Orthorhombic LaCuPt2Zn2 from first principles

This crystal was built from LaAg3Al2 (P6/mmm) by replacing 66.7% of the Ag by Pt in an ordered pattern, then replacing Al by Zn, then replacing Ag by Cu.

We optimised the atoms and lattice with plane-wave r2SCAN, keeping the symmetry. For comparison we relaxed it with the hybrid HSE06, PBEsol and the machine-learned potential SevenNet-0.

Computing times, on virtual CPUs of a shared AMD EPYC server
Method | k-points | One run
r2SCAN | 6×6×4 | 79 s on 1 CPU
PBEsol | 6×6×4 | 50 s on 1 CPU
HSE06 | 6×6×4 | 87 s on 8 CPUs
SevenNet-0 | n/a | under 1 s on 1 CPU
One run is the wall time to compute the 12-atom cell from scratch, at fixed geometry with those k-points, plus any analysis of its bands, orbitals and charges, which differs between methods.

HSE06 tends to make a metal's bands too wide and its moments too large, so a GGA is often nearer to measurement. The density of states is a broadened average over interpolated bands, and can be 20% or more from the value at the Fermi level itself.

data_LaCuPt2Zn2
_symmetry_space_group_name_H-M 'Cccm'
_symmetry_Int_Tables_number 66
_cell_length_a 5.311
_cell_length_b 9.703
_cell_length_c 8.111
_cell_angle_alpha 90
_cell_angle_beta 90
_cell_angle_gamma 90
loop_
_atom_site_label
_atom_site_fract_x
_atom_site_fract_y
_atom_site_fract_z
Zn1 0 0.3287 0.25
Pt1 0 0.5 0
Cu1 0.25 0.25 0
Pt2 0.25 0.75 0
La1 0 0 0.25

Formation energy (eV/atom): r2SCAN gives −0.724, HSE06 gives −0.760, PBEsol gives −0.649, SevenNet-0 gives −0.687
Volume per atom (Å³): r2SCAN gives 17.42, HSE06 gives 17.67, PBEsol gives 17.04, SevenNet-0 gives 17.86
Bulk modulus (GPa): PBEsol gives 141, SevenNet-0 gives 130
Density of states within 0.4 eV of E_F (states/eV per atom): r2SCAN gives 0.41, HSE06 gives 0.35, PBEsol gives 0.42
Shear modulus (GPa): PBEsol gives 63, SevenNet-0 gives 32
Debye temperature from elasticity (K): PBEsol gives 299, SevenNet-0 gives 217

It has no band gap in r2SCAN. It has none in HSE06 either.

At 0 K, r2SCAN finds a vibration that is very soft or unstable.